Relaxed structures: SbSeI

The amount of Te in SbSeI was varied, by putting it in place of one I atom in cells of 24 and 12 atoms. In each cell the atoms and the lattice relaxed.

Te substituting for I in SbSeI (Pnma), 12.5% Te, spin-polarized, relaxed in PBE+D3(BJ) (VASP):
24
Lattice="0 -8.2131 0 8.6229 0 -0.0184 -0.0221 4.1065 10.3106" pbc="T T T"
Se 7.125 -5.133 0.49
Se 7.146 -1.027 0.523
Sb 0.962 -5.133 1.297
Sb 1.045 -1.027 1.335
I 4.176 -7.2 1.752
I 4.176 -3.066 1.752
I 8.511 -3.092 3.444
I 8.511 1.039 3.444
Sb 5.4 -5.133 3.775
Sb 5.402 -1.027 3.798
Se 2.871 -5.133 4.596
Se 2.877 -1.027 4.615
Se 5.777 -3.098 5.662
Se 5.777 1.045 5.662
Sb 3.234 -3.092 6.465
Sb 3.234 1.038 6.465
I 0.123 -1.027 6.95
Te 0.235 -5.133 7.079
I 4.385 -1.027 8.534
I 4.436 3.08 8.549
Sb 7.503 -3.154 8.894
Sb 7.503 1.101 8.894
Se 1.401 -3.119 9.767
Se 1.401 1.066 9.767

Te substituting for I in SbSeI (Pnma), 25% Te, relaxed in PBE+D3(BJ) (VASP):
12
Lattice="0 -4.0125 0 -8.5863 0 -0.0675 -0.0817 0 -10.4626" pbc="T T T"
Se -1.531 -1.003 -9.992
Sb -7.629 -1.003 -9.208
I -4.54 -3.009 -8.661
I -0.248 -3.009 -7
Sb -3.306 -1.003 -6.573
Se -5.845 -1.003 -5.729
Se -2.904 -3.009 -4.696
Sb -5.449 -3.009 -3.828
Te -8.525 -1.003 -3.544
I -4.099 -1.003 -1.811
Sb -0.893 -3.009 -1.531
Se -7.038 -3.009 -0.608
